Relaxed structures: MgCdSe2

In MgCdSe2, every Cd atom was replaced by Zn, Hg or Pb. Each began in the structure of MgCdSe2, and the atoms and the lattice relaxed within its symmetry.

MgCdSe2 (Pmn21), relaxed in HSE06 (our DFT code):
{"group": "Pmn2_1", "cell": {"a": 3.926, "b": 8.098, "c": 6.438}, "sites": [["Cd", "2a", 0, 0.8796, 0.3978], ["Mg", "2a", 0, 0.5978, 0.9995], ["Se", "2a", 0, 0.156, 0.6047], ["Se", "2a", 0, 0.5998, 0.6003]]}

MgCdSe2 (Pmn21), relaxed in PBEsol (our DFT code):
{"group": "Pmn2_1", "cell": {"a": 3.911, "b": 8.065, "c": 6.333}, "sites": [["Cd", "2a", 0, 0.8809, 0.3962], ["Mg", "2a", 0, 0.5988, 0.0044], ["Se", "2a", 0, 0.1568, 0.6029], ["Se", "2a", 0, 0.6015, 0.5989]]}

MgCdSe2 (Pmn21), relaxed in r2SCAN (our DFT code):
{"group": "Pmn2_1", "cell": {"a": 3.919, "b": 8.106, "c": 6.42}, "sites": [["Cd", "2a", 0, 0.8805, 0.3979], ["Mg", "2a", 0, 0.598, 0.0002], ["Se", "2a", 0, 0.1568, 0.6039], ["Se", "2a", 0, 0.6009, 0.6003]]}

MgCdSe2 (Pmn21), relaxed in LDA (VASP):
{"group": "Pmn2_1", "cell": {"a": 3.872, "b": 7.99, "c": 6.276}, "sites": [["Cd", "2a", 0, 0.8799, 0.3954], ["Mg", "2a", 0, 0.5999, 0.0053], ["Se", "2a", 0, 0.157, 0.6014], ["Se", "2a", 0, 0.601, 0.6001]]}

MgCdSe2 (Pmn21), relaxed in SCAN+rVV10 (VASP):
{"group": "Pmn2_1", "cell": {"a": 3.891, "b": 8.07, "c": 6.378}, "sites": [["Cd", "2a", 0, 0.8796, 0.3995], ["Mg", "2a", 0, 0.5997, 0.0005], ["Se", "2a", 0, 0.1576, 0.6018], ["Se", "2a", 0, 0.5998, 0.6005]]}

MgCdSe2 (Pmn21), relaxed in B3PW91 (VASP):
{"group": "Pmn2_1", "cell": {"a": 3.931, "b": 8.104, "c": 6.471}, "sites": [["Cd", "2a", 0, 0.8791, 0.3981], ["Mg", "2a", 0, 0.5976, 0.9982], ["Se", "2a", 0, 0.156, 0.6049], ["Se", "2a", 0, 0.599, 0.6011]]}

MgZnSe2 (Pmn21), relaxed in HSE06 (our DFT code):
{"group": "Pmn2_1", "cell": {"a": 3.868, "b": 7.826, "c": 6.048}, "sites": [["Mg", "2a", 0, 0.6005, 0.0098], ["Se", "2a", 0, 0.1392, 0.6191], ["Se", "2a", 0, 0.6134, 0.5843], ["Zn", "2a", 0, 0.8855, 0.3892]]}

MgZnSe2 (Pmn21), relaxed in PBEsol (our DFT code):
{"group": "Pmn2_1", "cell": {"a": 3.891, "b": 7.914, "c": 5.726}, "sites": [["Mg", "2a", 0, 0.5969, 0.0335], ["Se", "2a", 0, 0.1416, 0.6104], ["Se", "2a", 0, 0.6181, 0.577], ["Zn", "2a", 0, 0.8898, 0.3814]]}

MgZnSe2 (Pmn21), relaxed in r2SCAN (our DFT code):
{"group": "Pmn2_1", "cell": {"a": 3.863, "b": 7.817, "c": 6.0}, "sites": [["Mg", "2a", 0, 0.6012, 0.0126], ["Se", "2a", 0, 0.1379, 0.6185], ["Se", "2a", 0, 0.6148, 0.5834], ["Zn", "2a", 0, 0.8858, 0.3878]]}

MgZnSe2 (Pmn21), relaxed in SCAN+rVV10 (VASP):
{"group": "Pmn2_1", "cell": {"a": 3.846, "b": 7.782, "c": 5.937}, "sites": [["Mg", "2a", 0, 0.6008, 0.0159], ["Se", "2a", 0, 0.1393, 0.6162], ["Se", "2a", 0, 0.6158, 0.5838], ["Zn", "2a", 0, 0.8868, 0.3865]]}

MgZnSe2 (Pmn21), relaxed in B3PW91 (VASP):
{"group": "Pmn2_1", "cell": {"a": 3.868, "b": 7.812, "c": 6.101}, "sites": [["Mg", "2a", 0, 0.601, 0.0065], ["Se", "2a", 0, 0.1382, 0.6204], ["Se", "2a", 0, 0.6124, 0.5854], ["Zn", "2a", 0, 0.8844, 0.3901]]}

MgHgSe2 (Pmn21), relaxed in HSE06 (our DFT code):
{"group": "Pmn2_1", "cell": {"a": 3.952, "b": 8.116, "c": 6.419}, "sites": [["Hg", "2a", 0, 0.8759, 0.4263], ["Mg", "2a", 0, 0.6135, 0.9894], ["Se", "2a", 0, 0.1598, 0.5974], ["Se", "2a", 0, 0.5865, 0.5892]]}

MgHgSe2 (Pmn21), relaxed in PBEsol (our DFT code):
{"group": "Pmn2_1", "cell": {"a": 3.941, "b": 8.089, "c": 6.328}, "sites": [["Hg", "2a", 0, 0.8759, 0.4178], ["Mg", "2a", 0, 0.6129, 0.9959], ["Se", "2a", 0, 0.1583, 0.5981], ["Se", "2a", 0, 0.5878, 0.5905]]}

MgHgSe2 (Pmn21), relaxed in r2SCAN (our DFT code):
{"group": "Pmn2_1", "cell": {"a": 3.955, "b": 8.163, "c": 6.375}, "sites": [["Hg", "2a", 0, 0.8775, 0.4385], ["Mg", "2a", 0, 0.6163, 0.9859], ["Se", "2a", 0, 0.1634, 0.5944], ["Se", "2a", 0, 0.5854, 0.5835]]}

MgHgSe2 (Pmn21), relaxed in SCAN+rVV10 (VASP):
{"group": "Pmn2_1", "cell": {"a": 3.941, "b": 8.11, "c": 6.322}, "sites": [["Hg", "2a", 0, 0.877, 0.4476], ["Mg", "2a", 0, 0.6202, 0.9825], ["Se", "2a", 0, 0.1647, 0.5926], ["Se", "2a", 0, 0.5828, 0.5797]]}

MgHgSe2 (Pmn21), relaxed in B3PW91 (VASP):
{"group": "Pmn2_1", "cell": {"a": 3.959, "b": 8.127, "c": 6.471}, "sites": [["Hg", "2a", 0, 0.8754, 0.4288], ["Mg", "2a", 0, 0.6143, 0.9868], ["Se", "2a", 0, 0.1609, 0.5969], ["Se", "2a", 0, 0.5849, 0.5898]]}

MgPbSe2 (Pmn21), unstable to distortion according to a learned potential, relaxed in PBEsol (our DFT code):
{"group": "Pmn2_1", "cell": {"a": 3.945, "b": 10.061, "c": 5.273}, "sites": [["Mg", "2a", 0, 0.5891, 0.0497], ["Pb", "2a", 0, 0.8621, 0.4415], ["Se", "2a", 0, 0.1906, 0.5555], ["Se", "2a", 0, 0.5865, 0.5555]]}

MgPbSe2 (Pmn21), unstable to distortion according to a learned potential, relaxed in r2SCAN (our DFT code):
{"group": "Pmn2_1", "cell": {"a": 3.979, "b": 10.246, "c": 5.339}, "sites": [["Mg", "2a", 0, 0.5849, 0.0494], ["Pb", "2a", 0, 0.8553, 0.4355], ["Se", "2a", 0, 0.1978, 0.5608], ["Se", "2a", 0, 0.586, 0.5566]]}

MgPbSe2 (Pmn21), unstable to distortion according to a learned potential, relaxed in LDA (VASP):
{"group": "Pmn2_1", "cell": {"a": 3.904, "b": 9.974, "c": 5.186}, "sites": [["Mg", "2a", 0, 0.5905, 0.0485], ["Pb", "2a", 0, 0.8645, 0.4485], ["Se", "2a", 0, 0.1887, 0.5518], ["Se", "2a", 0, 0.5861, 0.5534]]}

MgPbSe2 (Pmn21), unstable to distortion according to a learned potential, relaxed in SCAN+rVV10 (VASP):
{"group": "Pmn2_1", "cell": {"a": 3.951, "b": 10.127, "c": 5.279}, "sites": [["Mg", "2a", 0, 0.5865, 0.0499], ["Pb", "2a", 0, 0.8599, 0.4393], ["Se", "2a", 0, 0.1943, 0.5569], ["Se", "2a", 0, 0.5867, 0.5562]]}

MgPbSe2 (Pmn21), unstable to distortion according to a learned potential, relaxed in B3PW91 (VASP):
{"group": "Pmn2_1", "cell": {"a": 3.993, "b": 10.295, "c": 5.376}, "sites": [["Mg", "2a", 0, 0.584, 0.0485], ["Pb", "2a", 0, 0.8522, 0.4331], ["Se", "2a", 0, 0.1988, 0.5636], ["Se", "2a", 0, 0.5847, 0.5571]]}

MgZnSe2 (Pmn21), held on the lattice of MgCdSe2, relaxed in HSE06 (our DFT code):
{"group": "Pmn2_1", "cell": {"a": 3.926, "b": 8.098, "c": 6.437}, "sites": [["Mg", "2a", 0, 0.5939, 0.9912], ["Se", "2a", 0, 0.1307, 0.633], ["Se", "2a", 0, 0.6101, 0.5841], ["Zn", "2a", 0, 0.884, 0.3941]]}

MgZnSe2 (Pmn21), held on the lattice of MgCdSe2, relaxed in PBEsol (our DFT code):
{"group": "Pmn2_1", "cell": {"a": 3.911, "b": 8.065, "c": 6.333}, "sites": [["Mg", "2a", 0, 0.5983, 0.9969], ["Se", "2a", 0, 0.1299, 0.6313], ["Se", "2a", 0, 0.6117, 0.5815], ["Zn", "2a", 0, 0.8833, 0.3926]]}

MgZnSe2 (Pmn21), held on the lattice of MgCdSe2, relaxed in r2SCAN (our DFT code):
{"group": "Pmn2_1", "cell": {"a": 3.919, "b": 8.106, "c": 6.421}, "sites": [["Mg", "2a", 0, 0.595, 0.9916], ["Se", "2a", 0, 0.1292, 0.6335], ["Se", "2a", 0, 0.6113, 0.5833], ["Zn", "2a", 0, 0.8839, 0.3939]]}

MgZnSe2 (Pmn21), held on the lattice of MgCdSe2, relaxed in SCAN+rVV10 (VASP):
{"group": "Pmn2_1", "cell": {"a": 3.891, "b": 8.07, "c": 6.38}, "sites": [["Mg", "2a", 0, 0.5964, 0.9929], ["Se", "2a", 0, 0.1303, 0.6315], ["Se", "2a", 0, 0.6118, 0.5836], ["Zn", "2a", 0, 0.8841, 0.3943]]}

MgZnSe2 (Pmn21), held on the lattice of MgCdSe2, relaxed in B3PW91 (VASP):
{"group": "Pmn2_1", "cell": {"a": 3.931, "b": 8.104, "c": 6.472}, "sites": [["Mg", "2a", 0, 0.592, 0.989], ["Se", "2a", 0, 0.1301, 0.6345], ["Se", "2a", 0, 0.6101, 0.5846], ["Zn", "2a", 0, 0.8849, 0.3942]]}
